Computed properties of Pb5Si3C2 (Cm)

This crystal was derived from Ge5Si3C2 (Cm; itself made from Ge by substitution) by replacing Ge by Pb.

Structure relaxed by r2SCAN in the program VASP. Relaxed separately: PBE (VASP) and the machine-learned potential PET-OMat-S.

Computing times, on virtual CPUs of a shared server
Method | k-points | One run
r2SCAN (VASP) | 8×6×8 | not given
r2SCAN (GPAW) | 8×6×8 | 31 min on 8 CPUs
PBE (VASP) | 8×6×8 | not given
r2SCAN+SOC (VASP) | 8×6×8 | not given
PET-OMat-S | n/a | under 1 s on 1 CPU
One run is the wall time to compute the 10-atom cell from scratch, at fixed geometry with those k-points, plus any analysis of its bands, orbitals and charges, which differs between methods.

An atom moved by 1.9 Å as the cell relaxed, so its bonds may not be those that it was built with. The cell's proportions changed by 63% as it relaxed. A machine-learned potential finds that this structure, once disturbed, distorts and gains at least 50 meV per atom. The density of states is a broadened average over interpolated bands, and can be 20% or more from the value at the Fermi level itself. The formation energy's elemental references include diamond-cubic C.

data_Pb5Si3C2
_symmetry_space_group_name_H-M 'Cm'
_symmetry_Int_Tables_number 8
_cell_length_a 21.258
_cell_length_b 3.246
_cell_length_c 6.862
_cell_angle_alpha 90
_cell_angle_beta 90.41
_cell_angle_gamma 90
loop_
_atom_site_label
_atom_site_fract_x
_atom_site_fract_y
_atom_site_fract_z
C1 0.2768 0 0.2333
C2 0.2272 0 0.1191
Si1 0.3491 0 0.3632
Si2 0.6989 0 0.9971
Si3 0.594 0 0.8975
Pb1 0.0357 0 0.2197
Pb2 0.8993 0 0.0196
Pb3 0.7911 0 0.6968
Pb4 0.1456 0 0.5556
Pb5 0.4822 0 0.6481

Property | r2SCAN | PBE | PET-OMat-S
Formation energy (eV/atom) | 0.468 | 0.459 | 0.472
Volume per atom (Å³) | 23.67 | 24.29 | 24.06
Density of states at E_F (states/eV per atom) | 0.35 | 0.37 | n/a

It has no band gap in r2SCAN.

At 0 K, PET-OMat-S finds almost no stiffness against one strain. In r2SCAN it is unstable against its elements.